Computed properties of Sc5Co4Ge (P4/mmm)

This crystal was built from Sc5Co4Sn (P4/mmm) by replacing Sn by Ge.

PBEsol: plane-wave DFT (VASP), gave the structure
HSE06: hybrid DFT (our DFT code), relaxed for itself
PET-OMat-S: machine-learned potential, relaxed for itself

Computing times, on virtual CPUs of a shared AMD EPYC server
Method | k-points | One run
PBEsol (VASP) | 10×10×2 | not given
r2SCAN (our DFT code) | 10×10×2 | 75 s on 1 CPU
HSE06 (our DFT code) | 10×10×2 | 97 s on 12 CPUs
HSE03 (our DFT code) | 10×10×2 | 87 s on 12 CPUs
PET-OMat-S | n/a | under 1 s on 1 CPU
PBEsol+DMFT (w2dynamics) | 12×12×2 | not given
One run is the wall time to compute the 10-atom cell from scratch, at fixed geometry with those k-points, plus any analysis of its bands, orbitals and charges, which differs between methods. DMFT's k-points and times are for primitive cells, which can have fewer atoms, and one run covers its bands and all the iterations of its loop.

The anisotropy is the energy with the spins across an axis, as a mean over such directions, less that with them along it. Here that axis is the crystal's main axis of symmetry. It is the spin-orbit part alone, with no dipolar or shape energy, for a perfectly ordered crystal at 0 K, from the magnetic force theorem on a finer k-mesh than the one listed (in the first method, 21×21×4). In tests on 17 metals, PBEsol gave the measured sign for 16, but came within a factor of two for only 10. HSE06 tends to make a metal's bands too wide and its moments too large, so a GGA is often nearer to measurement. The spins were started parallel, and another order may lie lower.

Property | Method and value
Formation energy (eV/atom) | PBEsol gives −0.430, HSE06 gives −0.572, PET-OMat-S gives −0.417
Spin moment per atom (μB) | PBEsol gives 0.13, HSE06 gives 0.19
Volume per atom (Å³) | PBEsol gives 15.32, HSE06 gives 16.96, PET-OMat-S gives 16.02
Magnetocrystalline anisotropy (positive for an easy axis), in meV/atom | PBEsol gives −0.001

It has no band gap in PBEsol, and the states at the Fermi level are mainly Co d and Sc d. It has none in HSE06 or HSE03 either. Dynamical mean-field theory (PBEsol+DMFT in w2dynamics; U = 7.3 eV and J = 0.88 eV on Co d) describes the paramagnet at 600 K. Such results depend on U and J. The paramagnet is a Fermi liquid. It has a mass enhancement of 1.6 and no large unscreened d moment.

At 0 K, PBEsol in our DFT code finds no imaginary vibration at the zone centre.

The crystal is tetragonal (P4/mmm). Its primitive cell in extended XYZ format, in Å:
10
Lattice="3.1149 0 0 0 3.1149 0 0 0 15.7896" pbc="T T T"
Sc 0 0 0
Sc 0 0 3.051
Sc 0 0 12.738
Sc 0 0 6.105
Sc 0 0 9.684
Co 1.557 1.557 1.534
Co 1.557 1.557 14.256
Co 1.557 1.557 4.643
Co 1.557 1.557 11.147
Ge 1.557 1.557 7.895